Relaxed structures: RuAl

The amount of Gd in RuAl was varied, by putting it in place of one Ru atom in cells of 32, 16 and 8 atoms. In each cell the atoms and the lattice relaxed.

RuAl (Pm-3m), relaxed in PBEsol (our DFT code):
{"group": "Pm-3m", "cell": {"a": 2.976}, "sites": [["Al", "1b", 0.5, 0.5, 0.5], ["Ru", "1a", 0, 0, 0]]}

Gd substituting for Ru in RuAl (Pm-3m), 6.25% Gd, spin-polarized, relaxed in PBEsol (our DFT code):
{"group": "Fm-3m", "cell": {"a": 12.034}, "sites": [["Al", "32f", 0.1239, 0.1239, 0.3761], ["Al", "32f", 0.1342, 0.1342, 0.1342], ["Gd", "4a", 0, 0, 0], ["Ru", "4b", 0, 0, 0.5], ["Ru", "8c", 0.25, 0.25, 0.25], ["Ru", "24d", 0, 0.25, 0.25], ["Ru", "24e", 0, 0, 0.2433]]}

Gd substituting for Ru in RuAl (Pm-3m), 6.25% Gd, spin-polarized, relaxed in r2SCAN (VASP):
{"group": "Fm-3m", "cell": {"a": 12.069}, "sites": [["Al", "32f", 0.1239, 0.1239, 0.3761], ["Al", "32f", 0.1346, 0.1346, 0.1346], ["Gd", "4a", 0, 0, 0], ["Ru", "4b", 0, 0, 0.5], ["Ru", "8c", 0.25, 0.25, 0.25], ["Ru", "24d", 0, 0.25, 0.25], ["Ru", "24e", 0, 0, 0.2437]]}

Gd substituting for Ru in RuAl (Pm-3m), 6.25% Gd, spin-polarized, relaxed in HSE06 (our DFT code):
{"group": "Fm-3m", "cell": {"a": 12.036}, "sites": [["Al", "32f", 0.1248, 0.1248, 0.3752], ["Al", "32f", 0.1356, 0.1356, 0.1356], ["Gd", "4a", 0, 0, 0], ["Ru", "4b", 0, 0, 0.5], ["Ru", "8c", 0.25, 0.25, 0.25], ["Ru", "24d", 0, 0.25, 0.25], ["Ru", "24e", 0, 0, 0.2434]]}

Gd substituting for Ru in RuAl (Pm-3m), 6.25% Gd, spin-polarized, relaxed in HISS (our DFT code):
{"group": "Fm-3m", "cell": {"a": 11.995}, "sites": [["Al", "32f", 0.125, 0.125, 0.375], ["Al", "32f", 0.1359, 0.1359, 0.1359], ["Gd", "4a", 0, 0, 0], ["Ru", "4b", 0, 0, 0.5], ["Ru", "8c", 0.25, 0.25, 0.25], ["Ru", "24d", 0, 0.25, 0.25], ["Ru", "24e", 0, 0, 0.2433]]}

Gd substituting for Ru in RuAl (Pm-3m), 12.5% Gd, spin-polarized, relaxed in PBEsol (our DFT code):
{"group": "Pm-3m", "cell": {"a": 6.092}, "sites": [["Al", "8g", 0.2686, 0.2686, 0.2686], ["Gd", "1a", 0, 0, 0], ["Ru", "1b", 0.5, 0.5, 0.5], ["Ru", "3c", 0, 0.5, 0.5], ["Ru", "3d", 0, 0, 0.5]]}

Gd substituting for Ru in RuAl (Pm-3m), 12.5% Gd, spin-polarized, relaxed in r2SCAN (VASP):
{"group": "Pm-3m", "cell": {"a": 6.115}, "sites": [["Al", "8g", 0.2695, 0.2695, 0.2695], ["Gd", "1a", 0, 0, 0], ["Ru", "1b", 0.5, 0.5, 0.5], ["Ru", "3c", 0, 0.5, 0.5], ["Ru", "3d", 0, 0, 0.5]]}

Gd substituting for Ru in RuAl (Pm-3m), 12.5% Gd, spin-polarized, relaxed in HSE06 (our DFT code):
{"group": "Pm-3m", "cell": {"a": 6.095}, "sites": [["Al", "8g", 0.2699, 0.2699, 0.2699], ["Gd", "1a", 0, 0, 0], ["Ru", "1b", 0.5, 0.5, 0.5], ["Ru", "3c", 0, 0.5, 0.5], ["Ru", "3d", 0, 0, 0.5]]}

Gd substituting for Ru in RuAl (Pm-3m), 12.5% Gd, spin-polarized, relaxed in HISS (our DFT code):
{"group": "Pm-3m", "cell": {"a": 6.075}, "sites": [["Al", "8g", 0.2702, 0.2702, 0.2702], ["Gd", "1a", 0, 0, 0], ["Ru", "1b", 0.5, 0.5, 0.5], ["Ru", "3c", 0, 0.5, 0.5], ["Ru", "3d", 0, 0, 0.5]]}

Gd substituting for Ru in RuAl (Pm-3m), 25% Gd, spin-polarized, relaxed in PBEsol (our DFT code):
{"group": "R3m", "cell": {"a": 8.863, "c": 5.362}, "sites": [["Al", "3a", 0, 0, 0.3994], ["Al", "9b", 0.178, 0.3561, 0.8668], ["Gd", "3a", 0, 0, 0.8809], ["Ru", "9b", 0.008, 0.504, 0.0435]]}

Gd substituting for Ru in RuAl (Pm-3m), 25% Gd, spin-polarized, relaxed in r2SCAN (VASP):
{"group": "R3m", "cell": {"a": 8.938, "c": 5.361}, "sites": [["Al", "3a", 0, 0, 0.3922], ["Al", "9b", 0.1784, 0.3568, 0.8687], ["Gd", "3a", 0, 0, 0.8749], ["Ru", "9b", 0.0129, 0.5064, 0.046]]}

Gd substituting for Ru in RuAl (Pm-3m), 25% Gd, spin-polarized, relaxed in HSE06 (our DFT code):
{"group": "R3m", "cell": {"a": 8.928, "c": 5.348}, "sites": [["Al", "3a", 0, 0, 0.3869], ["Al", "9b", 0.1784, 0.3568, 0.8693], ["Gd", "3a", 0, 0, 0.8689], ["Ru", "9b", 0.015, 0.5075, 0.0491]]}

Gd substituting for Ru in RuAl (Pm-3m), 25% Gd, spin-polarized, relaxed in HISS (our DFT code):
{"group": "R3m", "cell": {"a": 8.903, "c": 5.323}, "sites": [["Al", "3a", 0, 0, 0.3867], ["Al", "9b", 0.1784, 0.3568, 0.8699], ["Gd", "3a", 0, 0, 0.8684], ["Ru", "9b", 0.0155, 0.5077, 0.0488]]}
